Relaxed structures: CdSiN2

Films of CdSiN2 with (110) faces were cut to different thicknesses. Each has the bulk's composition, and bare surfaces. Indices refer to the conventional cell of the ordered crystal (I-42d). The in-plane lattice was held at the bulk's, and all atoms relaxed.

The (110) surface of CdSiN2 (I-42d), 6.7 Å film, relaxed in HSE06:
16
Lattice="5.3097 0.0267 0 -1.0239 5.2101 0 0 0 18.6581" pbc="T T F"
N 2.83 1.708 6.437
Cd 4.675 2.709 6.709
Si 2.581 0.225 7.097
N 0.031 4.725 7.127
N 2.676 4.716 8.158
Cd 2.069 2.626 8.38
Si -0.978 5.162 8.483
N 0.093 1.669 8.77
N -0.419 4.274 9.888
Si -0.467 2.557 10.175
Cd 2.581 0.021 10.278
N 3.188 2.111 10.5
N 0.543 2.12 11.531
Si 2.069 2.83 11.561
Cd 5.187 0.104 11.949
N 2.318 4.313 12.221

The (110) surface of CdSiN2 (I-42d), 6.7 Å film, relaxed in PBEsol:
16
Lattice="5.3228 0 0 -1.0526 5.2177 0 0 0 18.6581" pbc="T T F"
N 2.835 1.705 6.432
Cd 4.669 2.695 6.749
Si 2.588 0.213 7.106
N -0.007 4.734 7.115
N 2.654 4.691 8.172
Cd 2.069 2.599 8.383
Si -1.006 5.169 8.481
N 0.09 1.674 8.768
N -0.436 4.283 9.89
Si -0.479 2.56 10.177
Cd 1.543 5.208 10.275
N 3.18 2.083 10.486
N 0.52 2.125 11.544
Si 2.061 2.822 11.552
Cd 5.195 0.086 11.909
N 2.309 4.314 12.226

The (110) surface of CdSiN2 (I-42d), 6.7 Å film, relaxed in r2SCAN:
16
Lattice="5.3092 0.0421 0 -1.0087 5.2127 0 0 0 18.6581" pbc="T T F"
N 2.826 1.722 6.421
Cd 4.682 2.723 6.71
Si 2.584 0.233 7.081
N 0.048 4.734 7.12
N 2.695 4.729 8.149
Cd 2.073 2.637 8.379
Si -0.961 5.162 8.478
N 0.096 1.665 8.775
N -0.409 4.271 9.883
Si -0.457 2.555 10.18
Cd 2.577 0.03 10.279
N 3.199 2.123 10.51
N 0.553 2.127 11.538
Si 2.08 2.84 11.577
Cd 5.187 0.116 11.948
N 2.322 4.329 12.238

The (110) surface of CdSiN2 (I-42d), 10.1 Å film, relaxed in HSE06:
24
Lattice="5.3097 0.0267 0 -1.0239 5.2101 0 0 0 22.0292" pbc="T T F"
N 2.82 1.743 6.441
Cd 4.678 2.726 6.711
Si 2.574 0.252 7.079
N 0.025 4.75 7.113
N 2.673 4.736 8.136
Cd 2.091 2.627 8.438
Si -0.983 5.184 8.462
N 0.088 1.681 8.779
N -0.419 4.281 9.86
Si 4.801 2.584 10.165
Cd 1.632 5.193 10.198
N 3.127 2.17 10.467
N 0.472 2.157 11.562
Cd 4.287 5.206 11.832
Si 2.146 2.571 11.864
N 2.236 4.295 12.169
N 2.743 1.694 13.25
Cd 4.746 2.64 13.591
Si 1.672 5.198 13.567
N 0.018 4.723 13.893
N 2.68 4.763 14.916
Si 5.229 0.266 14.95
Cd 2.023 2.712 15.318
N 0.166 1.729 15.588

The (110) surface of CdSiN2 (I-42d), 10.1 Å film, relaxed in PBEsol:
24
Lattice="5.3228 0 0 -1.0526 5.2177 0 0 0 22.0292" pbc="T T F"
N 2.823 1.743 6.438
Cd 4.669 2.712 6.758
Si 2.58 0.243 7.093
N -0.01 4.756 7.111
N 2.652 4.715 8.154
Cd 2.088 2.606 8.44
Si -1.01 5.192 8.471
N 0.087 1.686 8.783
N -0.437 4.289 9.873
Si 4.802 2.559 10.172
Cd 1.61 5.181 10.196
N 3.12 2.146 10.457
N 0.458 2.146 11.572
Cd 4.272 5.181 11.833
Si 2.14 2.559 11.857
N 2.225 4.289 12.156
N 2.749 1.686 13.247
Cd 4.75 2.606 13.589
Si 1.651 5.192 13.558
N -0.01 4.715 13.876
Si 5.242 0.243 14.936
N 2.651 4.756 14.918
Cd 2.008 2.712 15.271
N 0.161 1.743 15.591

The (110) surface of CdSiN2 (I-42d), 10.1 Å film, relaxed in r2SCAN:
24
Lattice="5.3092 0.0421 0 -1.0087 5.2127 0 0 0 22.0292" pbc="T T F"
N 2.815 1.759 6.419
Cd 4.684 2.741 6.706
Si 2.578 0.261 7.057
N 0.044 4.758 7.102
N 2.693 4.75 8.119
Cd 2.093 2.639 8.429
Si -0.965 5.186 8.452
N 0.09 1.677 8.778
N -0.408 4.279 9.852
Si 4.807 2.599 10.163
Cd 1.649 5.201 10.193
N 3.134 2.184 10.467
N 0.48 2.163 11.562
Cd 4.304 5.222 11.836
Si 2.153 2.578 11.866
N 2.247 4.3 12.178
N 2.745 1.698 13.252
Cd 4.747 2.66 13.6
Si 1.689 5.207 13.577
N 0.039 4.729 13.91
N 2.699 4.779 14.927
Si 5.233 0.282 14.972
Cd 2.03 2.72 15.323
N 0.161 1.738 15.61

The (110) surface of CdSiN2 (I-42d), 13.5 Å film, relaxed in HSE06:
32
Lattice="5.3097 0.0267 0 -1.0239 5.2101 0 0 0 25.4004" pbc="T T F"
N 2.82 1.753 6.432
Cd 4.676 2.739 6.702
Si 2.572 0.264 7.074
N 0.024 4.761 7.11
N 2.671 4.749 8.134
Cd 2.089 2.64 8.426
Si -0.985 5.198 8.46
N 0.087 1.696 8.766
N -0.424 4.298 9.86
Si 4.801 2.598 10.152
Cd 1.63 5.2 10.198
N 3.13 2.178 10.456
N 0.478 2.164 11.54
Si 2.147 2.579 11.845
Cd 4.29 5.204 11.862
N 2.234 4.293 12.174
N 2.746 1.688 13.226
Cd 4.802 2.599 13.539
Si 1.635 5.184 13.555
N -0.034 4.769 13.86
N 2.618 4.783 14.944
Cd 2.142 2.595 15.202
Si 4.289 5.204 15.249
N 0.088 1.693 15.54
N -0.425 4.301 16.634
Si -0.473 2.593 16.941
Cd 2.601 0.035 16.974
N 3.183 2.144 17.267
N 0.536 2.156 18.29
Si 2.06 2.869 18.326
Cd 5.188 0.134 18.698
N 2.308 4.358 18.968

The (110) surface of CdSiN2 (I-42d), 13.5 Å film, relaxed in PBEsol:
32
Lattice="5.3228 0 0 -1.0526 5.2177 0 0 0 25.4004" pbc="T T F"
N 2.821 1.754 6.436
Cd 4.666 2.726 6.754
Si 2.578 0.255 7.095
N -0.013 4.769 7.113
N 2.649 4.729 8.157
Cd 2.087 2.619 8.436
Si -1.012 5.206 8.473
N 0.086 1.703 8.776
N -0.444 4.306 9.878
Si 4.801 2.575 10.164
Cd 1.609 5.188 10.203
N 3.123 2.153 10.455
N 0.464 2.156 11.554
Si 2.141 2.566 11.849
Cd 4.275 5.184 11.863
N 2.225 4.287 12.167
N 2.752 1.678 13.233
Cd 4.802 2.575 13.537
Si 1.615 5.175 13.552
N -0.062 4.765 13.846
N 2.596 4.762 14.945
Cd 2.135 2.579 15.197
Si 4.275 5.183 15.236
N 0.083 1.697 15.523
N -0.44 4.312 16.624
Si -0.486 2.597 16.927
Cd 2.613 0.011 16.964
N 3.175 2.12 17.243
N 0.513 2.16 18.287
Si 2.051 2.864 18.306
Cd 5.193 0.117 18.646
N 2.295 4.362 18.964

The (110) surface of CdSiN2 (I-42d), 13.5 Å film, relaxed in r2SCAN:
32
Lattice="5.3092 0.0421 0 -1.0087 5.2127 0 0 0 25.4004" pbc="T T F"
N 2.814 1.77 6.405
Cd 4.682 2.754 6.691
Si 2.576 0.274 7.047
N 0.042 4.77 7.093
N 2.691 4.765 8.111
Cd 2.092 2.653 8.412
Si -0.967 5.2 8.444
N 0.09 1.693 8.759
N -0.414 4.296 9.846
Si 4.807 2.614 10.144
Cd 1.647 5.209 10.188
N 3.137 2.192 10.452
N 0.486 2.17 11.533
Si 2.154 2.587 11.843
Cd 4.305 5.22 11.858
N 2.244 4.299 12.176
N 2.748 1.693 13.224
Cd 4.809 2.614 13.543
Si 1.649 5.193 13.558
N -0.018 4.776 13.868
N 2.633 4.798 14.948
Cd 2.151 2.602 15.212
Si 4.303 5.22 15.257
N 0.09 1.69 15.555
N -0.415 4.3 16.641
Cd 2.596 0.046 16.988
Si -0.463 2.593 16.957
N 3.195 2.158 17.29
N 0.547 2.164 18.308
Si 2.072 2.88 18.354
Cd 5.187 0.148 18.709
N 2.31 4.376 18.996

The (110) surface of CdSiN2 (I-42d), 16.9 Å film, relaxed in HSE06:
40
Lattice="5.3097 0.0267 0 -1.0239 5.2101 0 0 0 28.7715" pbc="T T F"
N 2.818 1.761 6.427
Cd 4.675 2.746 6.697
Si 2.571 0.271 7.067
N 0.023 4.769 7.103
N 2.67 4.756 8.126
Cd 2.089 2.647 8.422
Si -0.986 5.205 8.453
N 0.086 1.703 8.762
N -0.425 4.304 9.853
Si 4.8 2.605 10.147
Cd 1.629 5.209 10.189
N 3.128 2.186 10.452
N 0.476 2.172 11.536
Si 2.146 2.588 11.842
Cd 4.29 5.211 11.851
N 2.234 4.304 12.162
N 2.741 1.7 13.226
Cd 4.801 2.602 13.539
Si 1.635 5.194 13.541
N -0.031 4.772 13.85
N 2.624 4.786 14.921
Cd 2.146 2.588 15.232
Si 4.29 5.207 15.23
N 0.086 1.686 15.545
N -0.421 4.29 16.609
Si 4.801 2.601 16.929
Cd 1.635 5.198 16.92
N 3.131 2.185 17.235
N 0.473 2.172 18.319
Si 2.145 2.592 18.625
Cd 4.284 5.222 18.583
N 2.23 4.317 18.919
N 2.741 1.716 20.01
Cd 4.743 2.66 20.35
Si 1.669 5.218 20.319
N 0.015 4.743 20.645
Si 5.226 0.285 21.704
N 2.678 4.782 21.669
Cd 2.02 2.732 22.075
N 0.164 1.747 22.344

The (110) surface of CdSiN2 (I-42d), 16.9 Å film, relaxed in PBEsol:
40
Lattice="5.3228 0 0 -1.0526 5.2177 0 0 0 28.7715" pbc="T T F"
N 2.82 1.762 6.438
Cd 4.665 2.734 6.756
Si 2.576 0.263 7.095
N -0.014 4.777 7.113
N 2.648 4.736 8.156
Cd 2.085 2.627 8.438
Si -1.014 5.214 8.474
N 0.084 1.71 8.778
N -0.444 4.313 9.878
Si 4.799 2.582 10.166
Cd 1.607 5.197 10.2
N 3.12 2.161 10.457
N 0.462 2.164 11.558
Si 2.139 2.576 11.851
Cd -1.048 5.191 11.861
N 2.225 4.298 12.161
N 2.746 1.691 13.238
Cd 4.801 2.577 13.544
Si 1.615 5.186 13.544
N -0.059 4.766 13.844
N 2.603 4.766 14.927
Cd 2.14 2.577 15.227
Si -1.047 5.186 15.227
N 0.085 1.691 15.534
N -0.437 4.298 16.61
Si 4.801 2.576 16.92
Cd 1.614 5.191 16.91
N 3.123 2.164 17.214
N 0.459 2.161 18.314
Si 2.138 2.582 18.605
Cd 4.269 5.197 18.571
N 2.217 4.313 18.894
N 2.746 1.71 19.994
Cd 4.747 2.627 20.334
Si 1.648 5.214 20.298
N -0.014 4.736 20.615
Si 5.238 0.263 21.677
N 2.647 4.777 21.658
Cd 2.004 2.734 22.016
N 0.159 1.762 22.334

The (110) surface of CdSiN2 (I-42d), 16.9 Å film, relaxed in r2SCAN:
40
Lattice="5.3092 0.0421 0 -1.0087 5.2127 0 0 0 28.7715" pbc="T T F"
N 2.814 1.778 6.393
Cd 4.681 2.762 6.681
Si 2.575 0.281 7.035
N 0.041 4.778 7.081
N 2.69 4.772 8.098
Cd 2.09 2.66 8.401
Si -0.968 5.207 8.432
N 0.088 1.7 8.749
N -0.414 4.303 9.833
Si 4.806 2.621 10.134
Cd 1.646 5.218 10.173
N 3.136 2.199 10.442
N 0.484 2.178 11.524
Si 2.153 2.595 11.834
Cd -1.004 5.186 11.842
N 2.244 4.31 12.159
N 2.743 1.705 13.218
Cd 4.808 2.617 13.537
Si 1.65 5.203 13.538
N -0.014 4.779 13.852
N 2.64 4.8 14.919
Cd 2.153 2.596 15.234
Si 4.305 5.224 15.233
N 0.088 1.684 15.554
N -0.411 4.289 16.613
Si 4.807 2.616 16.938
Cd 1.651 5.207 16.929
N 3.139 2.199 17.248
N 0.481 2.178 18.329
Si 2.151 2.6 18.638
Cd 4.301 5.239 18.599
N 2.24 4.324 18.939
N 2.743 1.721 20.023
Si 1.687 5.228 20.34
Cd 4.745 2.681 20.37
N 0.035 4.75 20.673
Si 5.23 0.302 21.737
N 2.696 4.8 21.691
Cd 2.026 2.741 22.091
N 0.159 1.757 22.378
